Crystal record: Gd2VB2 (Pnma)

The starting structure is that of Tb2ReC2 (Pnma), with Tb replaced by Gd, C replaced by B, and Re replaced by V.

Method
VASP relaxed the atoms and the lattice in PBE+U, with PBE PAW potentials (B, V_pv, Gd), a 520 eV cutoff, Gaussian smearing of 0.1 eV, U = 6 eV on Gd f and 4×5×3 k-points along the computed cell's own vectors. The spins are collinear and spin–orbit coupling is left out, so no moment has an orbital part. An atom's moment is the part within a sphere round it, so the atoms' moments needn't add up to the cell's. In a test, such moments on V to Ni lay typically 0.2 to 0.4 μB from measured ordered moments. In a test, a search of spin orders like the one below ended with antiparallel spins for three in four known antiferromagnets, and with parallel ones for seven in eight ferromagnets.

Computing times, on virtual CPUs of a shared Intel Xeon server
Method | k-points | Work | Runs | Total CPU time
PBE+U (VASP) | 4×5×3 | 1 cell of 20 atoms, relaxed | 7 | 81 h
A total includes any relaxation, mostly from another method's geometry, and further runs for band edges, spin states, other properties or references, whose cells and meshes can differ.

The PBE+U formation energy is against the pure elements, each relaxed by the same method, and has no fitted corrections. In a test on known compounds, such values lay typically 0.05 eV per atom from measured enthalpies, and over 0.18 in one case of ten.

Structure
The crystal is orthorhombic, Pnma (No. 62), with a = 6.783 Å, b = 5.283 Å, c = 10.657 Å. These and the sites are of the conventional cell, and the computed one has 20 atoms.

Element | Site | Position | Spin moment in PBE+U (μB)
B | 4c | 0.1941, 3/4, 0.0461 | 0.02
B | 4c | 0.4216, 1/4, 0.2483 | 0.03
V | 4c | 0.1851, 1/4, 0.3709 | −1.08
Gd | 4c | 0.1782, 1/4, 0.0555 | 6.94
Gd | 4c | 0.0408, 1/4, 0.7300 | 6.95

Results
Property | Method and value
Net spin moment of the 20-atom cell | PBE+U gives 53.83 μB
Formation energy | PBE+U gives 0.157 eV/atom
Volume | PBE+U gives 19.09 Å³ per atom

In PBE+U the state given has antiparallel spins that don't cancel, and no gap or one of under 0.1 eV. Its spins started with sizes of 2.5 μB on V and 7 μB on Gd. The crystal was first relaxed from a start with the spin of Gd opposed to those of the 3d metals, and two other patterns of signs were then tried at that geometry. The first state is the one given. The nearest other had parallel spins, with a net moment of 61.93 μB for this cell, and lay 2 meV per atom of Gd or V above it. So small a difference leaves the true order open. The relaxation kept the symmetry of the atoms and their starting spins. Any distortions of under 0.02 Å were then averaged out.

As the formation energy is positive, the crystal is unstable against its elements in this method.